Relaxed structures: HfPd4Te5Se5

In HfPd4Te5Se5, every Hf atom was replaced by Zr or Sn. Each began in the structure of HfPd4Te5Se5, and the atoms and the lattice relaxed within its symmetry.

HfPd4Te5Se5 (P3m1), relaxed in rev-vdW-DF2 (VASP):
{"group": "P3m1", "cell": {"a": 3.893, "c": 26.618}, "sites": [["Hf", "1a", 0, 0, 0.1905], ["Pd", "1a", 0, 0, 0.4239], ["Pd", "1a", 0, 0, 0.6125], ["Pd", "1a", 0, 0, 0.7997], ["Pd", "1a", 0, 0, 0.9754], ["Se", "1b", "1/3", "2/3", 0.021], ["Se", "1b", "1/3", "2/3", 0.6601], ["Se", "1b", "1/3", "2/3", 0.8476], ["Se", "1c", "2/3", "1/3", 0.5653], ["Se", "1c", "2/3", "1/3", 0.9289], ["Te", "1b", "1/3", "2/3", 0.258], ["Te", "1b", "1/3", "2/3", 0.4793], ["Te", "1c", "2/3", "1/3", 0.123], ["Te", "1c", "2/3", "1/3", 0.3691], ["Te", "1c", "2/3", "1/3", 0.7456]]}

HfPd4Te5Se5 (P3m1), relaxed in vdW-DF-cx (SIESTA):
{"group": "P3m1", "cell": {"a": 3.882, "c": 26.866}, "sites": [["Hf", "1a", 0, 0, 0.1899], ["Pd", "1a", 0, 0, 0.4232], ["Pd", "1a", 0, 0, 0.6123], ["Pd", "1a", 0, 0, 0.8006], ["Pd", "1a", 0, 0, 0.9764], ["Se", "1b", "1/3", "2/3", 0.0227], ["Se", "1b", "1/3", "2/3", 0.6603], ["Se", "1b", "1/3", "2/3", 0.8488], ["Se", "1c", "2/3", "1/3", 0.5646], ["Se", "1c", "2/3", "1/3", 0.9292], ["Te", "1b", "1/3", "2/3", 0.2569], ["Te", "1b", "1/3", "2/3", 0.4792], ["Te", "1c", "2/3", "1/3", 0.123], ["Te", "1c", "2/3", "1/3", 0.3674], ["Te", "1c", "2/3", "1/3", 0.7456]]}

ZrPd4Te5Se5 (P3m1), relaxed in r2SCAN+rVV10 (VASP):
{"group": "P3m1", "cell": {"a": 3.887, "c": 26.834}, "sites": [["Pd", "1a", 0, 0, 0.4259], ["Pd", "1a", 0, 0, 0.6128], ["Pd", "1a", 0, 0, 0.7985], ["Pd", "1a", 0, 0, 0.9741], ["Se", "1b", "1/3", "2/3", 0.0192], ["Se", "1b", "1/3", "2/3", 0.6595], ["Se", "1b", "1/3", "2/3", 0.8455], ["Se", "1c", "2/3", "1/3", 0.5663], ["Se", "1c", "2/3", "1/3", 0.9286], ["Te", "1b", "1/3", "2/3", 0.2586], ["Te", "1b", "1/3", "2/3", 0.4799], ["Te", "1c", "2/3", "1/3", 0.1229], ["Te", "1c", "2/3", "1/3", 0.372], ["Te", "1c", "2/3", "1/3", 0.7456], ["Zr", "1a", 0, 0, 0.1907]]}

ZrPd4Te5Se5 (P3m1), relaxed in rev-vdW-DF2 (VASP):
{"group": "P3m1", "cell": {"a": 3.894, "c": 26.538}, "sites": [["Pd", "1a", 0, 0, 0.4231], ["Pd", "1a", 0, 0, 0.6121], ["Pd", "1a", 0, 0, 0.7999], ["Pd", "1a", 0, 0, 0.9762], ["Se", "1b", "1/3", "2/3", 0.022], ["Se", "1b", "1/3", "2/3", 0.6598], ["Se", "1b", "1/3", "2/3", 0.8478], ["Se", "1c", "2/3", "1/3", 0.5648], ["Se", "1c", "2/3", "1/3", 0.9296], ["Te", "1b", "1/3", "2/3", 0.2599], ["Te", "1b", "1/3", "2/3", 0.4786], ["Te", "1c", "2/3", "1/3", 0.1217], ["Te", "1c", "2/3", "1/3", 0.3682], ["Te", "1c", "2/3", "1/3", 0.7457], ["Zr", "1a", 0, 0, 0.1908]]}

ZrPd4Te5Se5 (P3m1), relaxed in vdW-DF-cx (SIESTA):
{"group": "P3m1", "cell": {"a": 3.883, "c": 26.825}, "sites": [["Pd", "1a", 0, 0, 0.4228], ["Pd", "1a", 0, 0, 0.6121], ["Pd", "1a", 0, 0, 0.8005], ["Pd", "1a", 0, 0, 0.9766], ["Se", "1b", "1/3", "2/3", 0.023], ["Se", "1b", "1/3", "2/3", 0.6602], ["Se", "1b", "1/3", "2/3", 0.8488], ["Se", "1c", "2/3", "1/3", 0.5643], ["Se", "1c", "2/3", "1/3", 0.9294], ["Te", "1b", "1/3", "2/3", 0.2586], ["Te", "1b", "1/3", "2/3", 0.4789], ["Te", "1c", "2/3", "1/3", 0.122], ["Te", "1c", "2/3", "1/3", 0.367], ["Te", "1c", "2/3", "1/3", 0.7456], ["Zr", "1a", 0, 0, 0.1903]]}

SnPd4Te5Se5 (P3m1), relaxed in rev-vdW-DF2 (VASP):
{"group": "P3m1", "cell": {"a": 3.959, "c": 25.654}, "sites": [["Pd", "1a", 0, 0, 0.4196], ["Pd", "1a", 0, 0, 0.6107], ["Pd", "1a", 0, 0, 0.8003], ["Pd", "1a", 0, 0, 0.979], ["Se", "1b", "1/3", "2/3", 0.0261], ["Se", "1b", "1/3", "2/3", 0.6583], ["Se", "1b", "1/3", "2/3", 0.8486], ["Se", "1c", "2/3", "1/3", 0.563], ["Se", "1c", "2/3", "1/3", 0.9325], ["Sn", "1a", 0, 0, 0.1909], ["Te", "1b", "1/3", "2/3", 0.269], ["Te", "1b", "1/3", "2/3", 0.4754], ["Te", "1c", "2/3", "1/3", 0.1173], ["Te", "1c", "2/3", "1/3", 0.363], ["Te", "1c", "2/3", "1/3", 0.7464]]}

SnPd4Te5Se5 (P3m1), relaxed in vdW-DF-cx (SIESTA):
{"group": "P3m1", "cell": {"a": 3.954, "c": 25.946}, "sites": [["Pd", "1a", 0, 0, 0.4193], ["Pd", "1a", 0, 0, 0.611], ["Pd", "1a", 0, 0, 0.801], ["Pd", "1a", 0, 0, 0.9788], ["Se", "1b", "1/3", "2/3", 0.0262], ["Se", "1b", "1/3", "2/3", 0.659], ["Se", "1b", "1/3", "2/3", 0.8495], ["Se", "1c", "2/3", "1/3", 0.563], ["Se", "1c", "2/3", "1/3", 0.9317], ["Sn", "1a", 0, 0, 0.1908], ["Te", "1b", "1/3", "2/3", 0.2679], ["Te", "1b", "1/3", "2/3", 0.4756], ["Te", "1c", "2/3", "1/3", 0.1176], ["Te", "1c", "2/3", "1/3", 0.3623], ["Te", "1c", "2/3", "1/3", 0.7462]]}
